Relaxed structures: BaSrTi2O6

In BaSrTi2O6, every Ba atom was replaced by Ca, Sn or Pb. Each began in the structure of BaSrTi2O6, and the atoms and the lattice relaxed within its symmetry.

SnSrTi2O6 (P4/mmm), unstable to distortion according to a learned potential, relaxed in PBE (VASP):
{"group": "P4/mmm", "cell": {"a": 3.944, "c": 7.893}, "sites": [["O", "1c", 0.5, 0.5, 0], ["O", "1d", 0.5, 0.5, 0.5], ["O", "4i", 0, 0.5, 0.2531], ["Sn", "1a", 0, 0, 0], ["Sr", "1b", 0, 0, 0.5], ["Ti", "2h", 0.5, 0.5, 0.2505]]}
